Tetragonal Mn6ZnSnC2 from first principles

This crystal was built from Mn6ZnGaC2 (P4/mmm; itself made from Mn3ZnC by substitution) by replacing Ga by Sn.

The geometry is from PBEsol (VASP, 520 eV cutoff) under symmetry constraints. Single-point runs followed with SCAN (GPAW). Values from the machine-learned potential MACE-MPA-0 follow a separate relaxation.

Computing times, on virtual CPUs of a shared server
Method | k-points | One run
PBEsol (VASP) | 8×8×4 | not given
SCAN (GPAW) | 8×8×4 | 20 min on 8 CPUs
MACE-MPA-0 | n/a | under 1 s on 1 CPU
One run is the wall time to compute the 10-atom cell from scratch, at fixed geometry with those k-points, plus any analysis of its bands, orbitals and charges, which differs between methods.

The formation energy's elemental references include diamond-cubic C and antiferromagnetic fcc Mn. The spins were started parallel, and another order may lie lower.

The crystal is tetragonal (P4/mmm). Its primitive cell in JSON:
{"lattice_angstrom": [[3.8083, 0.0, 0.0], [0.0, 3.8083, 0.0], [0.0, 0.0, 7.6255]], "species": ["C", "C", "Mn", "Mn", "Mn", "Mn", "Mn", "Mn", "Zn", "Sn"], "fractional": [[0.5, 0.5, 0.2513], [0.5, 0.5, 0.7487], [0.5, 0.5, 0.0], [0.5, 0.0, 0.2542], [0.0, 0.5, 0.2542], [0.5, 0.5, 0.5], [0.5, 0.0, 0.7458], [0.0, 0.5, 0.7458], [0.0, 0.0, 0.5], [0.0, 0.0, 0.0]]}

Method | Formation energy (eV/atom) | Spin moment per atom (μB) | Volume per atom (Å³) | Bulk modulus (GPa)
PBEsol | −0.082 | 0.82 | 11.06 | n/a
MACE-MPA-0 | −0.089 | n/a | 11.97 | 127
SCAN | n/a | 1.31 | n/a | n/a

It has no band gap in PBEsol, and the states at the Fermi level are mainly Mn d.

The measured saturation moment per atom is 0.192 μB at 2 K (Gangwar et al., 2026; on samples of about this composition whose sites are disordered; it includes the orbital moment), while PBEsol gives 0.82 μB.

At 0 K, MACE-MPA-0 finds no imaginary vibration in a supercell of 40 atoms.